Relaxed structures: TaVO5

Hydrostatic pressure was applied to TaVO5. The atoms and the lattice relaxed at each pressure.

TaVO5 (P2/m), at 5 GPa, relaxed in PBEsol:
{"group": "P2/m", "cell": {"a": 3.742, "b": 3.603, "c": 12.407, "beta": 95.68}, "sites": [["O", "1c", 0, 0, 0.5], ["O", "1d", 0.5, 0, 0], ["O", "2m", 0.105, 0, 0.179], ["O", "2m", 0.3507, 0, 0.6972], ["O", "2n", 0.2775, 0.5, 0.3793], ["O", "2n", 0.3994, 0.5, 0.8552], ["Ta", "2m", 0.1406, 0, 0.3568], ["V", "2m", 0.463, 0, 0.8576]]}

TaVO5 (P2/m), at 10 GPa, relaxed in PBEsol:
{"group": "P2/m", "cell": {"a": 3.679, "b": 3.554, "c": 12.321, "beta": 95.45}, "sites": [["O", "1c", 0, 0, 0.5], ["O", "1d", 0.5, 0, 0], ["O", "2m", 0.1446, 0, 0.1825], ["O", "2m", 0.3147, 0, 0.6975], ["O", "2n", 0.3278, 0.5, 0.3877], ["O", "2n", 0.3444, 0.5, 0.8579], ["Ta", "2m", 0.179, 0, 0.3601], ["V", "2m", 0.4183, 0, 0.8577]]}

TaVO5 (P2/m), at 15 GPa, relaxed in PBEsol:
{"group": "P2/m", "cell": {"a": 3.612, "b": 3.465, "c": 11.991, "beta": 91.63}, "sites": [["O", "1c", 0, 0, 0.5], ["O", "1d", 0.5, 0, 0], ["O", "2m", 0.2331, 0, 0.7045], ["O", "2m", 0.258, 0, 0.1864], ["O", "2n", 0.1787, 0.5, 0.8819], ["O", "2n", 0.4118, 0.5, 0.3941], ["Ta", "2m", 0.2502, 0, 0.361], ["V", "2m", 0.2875, 0, 0.8664]]}

TaVO5 (P2/m), at 20 GPa, relaxed in PBEsol:
{"group": "P2/m", "cell": {"a": 3.615, "b": 3.517, "c": 12.139, "beta": 97.52}, "sites": [["O", "1d", 0.5, 0, 0], ["O", "1g", 0.5, 0, 0.5], ["O", "2m", 0.0912, 0, 0.182], ["O", "2m", 0.3622, 0, 0.6973], ["O", "2n", 0.0538, 0.5, 0.3931], ["O", "2n", 0.439, 0.5, 0.8548], ["Ta", "2m", 0.1852, 0, 0.3621], ["V", "2m", 0.3864, 0, 0.8569]]}
